Computed properties of Nb3Ni3SnGeSi2 (Pm)

Nb3Ni3SnGeSi2 was derived from Mo3Co3Ge2Si2 (Pm; itself made from Co3Ge2 by substitution) by replacing 50% of the Ge by Sn in an ordered pattern, then replacing Mo by Nb, then replacing Co by Ni.

Method
The geometry is from r2SCAN (our DFT code, 500 eV cutoff) under symmetry constraints. Values from PBEsol (our DFT code) and the machine-learned potential PET-OMat-S follow a separate relaxation.

Computing times, on virtual CPUs of a shared Intel Xeon (Granite Rapids) server
Method | k-points | One run
r2SCAN (our DFT code) | 5×8×4 | 2.5 min on 2 CPUs
r2SCAN (VASP) | 5×8×4 | not given
PBEsol (our DFT code) | 5×8×4 | 3.7 min on 1 CPU
r2SCAN (our DFT code, second run) | 5×8×4 | 5.1 min on 1 CPU
PET-OMat-S | n/a | under 1 s on 1 CPU
One run is the wall time to compute the 10-atom cell from scratch, at fixed geometry with those k-points, plus any analysis of its bands, orbitals and charges, which differs between methods.

The properties listed below are for a state with no moment on Ni. The density of states is a broadened average over interpolated bands, and can be 20% or more from the value at the Fermi level itself.

Structure
The crystal is monoclinic (Pm). Its primitive cell in fractional coordinates:
a, b, c = 6.227, 3.616, 6.94 Å; α, β, γ = 90°, 89.15°, 90°
Si 0.4858 0.5 0.183
Si 0.5425 0 0.6829
Ni 0.7308 0 0.2698
Ni 0.4404 0 0.0043
Ni 0.5721 0.5 0.4955
Sn 0.041 0 0.0336
Ge 0.9367 0.5 0.4854
Nb 0.2677 0 0.3986
Nb 0.2351 0.5 0.7476
Nb 0.7479 0.5 0.8661

Properties
Property | Method and value
Formation energy (eV/atom) | r2SCAN gives −0.343, PBEsol gives −0.385, PET-OMat-S gives −0.344
Volume per atom (Å³) | r2SCAN gives 15.62, PBEsol gives 15.36, PET-OMat-S gives 15.86
Bulk modulus (GPa) | PET-OMat-S gives 149
Density of states at E_F (states/eV per atom) | r2SCAN gives 0.53, PBEsol gives 0.60

It has no band gap in r2SCAN, and the states at the Fermi level are mainly Nb d and Ni d.

Stability
At 0 K, PET-OMat-S finds no imaginary vibration in a supercell of 80 atoms.